Relaxed structures: Sr2CrReO6

Biaxial strain was applied to Sr2CrReO6 in the (110) plane. Positive strain is tensile. The atoms and the rest of the lattice relaxed, so that the only stress is the imposed one.

Sr2CrReO6 (Fm-3m), -1.2% biaxial strain in the (110) plane, relaxed in PBEsol (VASP) (doubtful):
{"group": "Immm", "cell": {"a": 5.399, "b": 5.526, "c": 7.635}, "sites": [["Cr", "2c", 0, 0, 0.5], ["O", "4i", 0, 0, 0.2538], ["O", "8n", 0.247, 0.2468, 0.5], ["Re", "2a", 0, 0, 0], ["Sr", "4j", 0, 0.5, 0.2492]]}

Sr2CrReO6 (Fm-3m), +1.2% biaxial strain in the (110) plane, relaxed in PBEsol (VASP) (doubtful):
{"group": "Immm", "cell": {"a": 5.405, "b": 5.53, "c": 7.82}, "sites": [["Cr", "2c", 0, 0, 0.5], ["O", "4i", 0, 0, 0.2522], ["O", "8n", 0.2471, 0.2469, 0.5], ["Re", "2a", 0, 0, 0], ["Sr", "4j", 0, 0.5, 0.2491]]}

Sr2CrReO6 (Fm-3m), +2.4% biaxial strain in the (110) plane, relaxed in PBEsol (VASP) (doubtful):
{"group": "Immm", "cell": {"a": 5.35, "b": 5.595, "c": 7.913}, "sites": [["Cr", "2c", 0, 0, 0.5], ["O", "4i", 0, 0, 0.2513], ["O", "8n", 0.2473, 0.2469, 0.5], ["Re", "2a", 0, 0, 0], ["Sr", "4j", 0, 0.5, 0.2482]]}

Sr2CrReO6 (Fm-3m), +2.4% biaxial strain in the (110) plane, other dimensions held, relaxed in PBEsol (VASP) (doubtful):
{"group": "Immm", "cell": {"a": 5.464, "b": 5.595, "c": 7.913}, "sites": [["Cr", "2c", 0, 0, 0.5], ["O", "4i", 0, 0, 0.2512], ["O", "8n", 0.2479, 0.2478, 0.5], ["Re", "2a", 0, 0, 0], ["Sr", "4j", 0, 0.5, 0.2491]]}
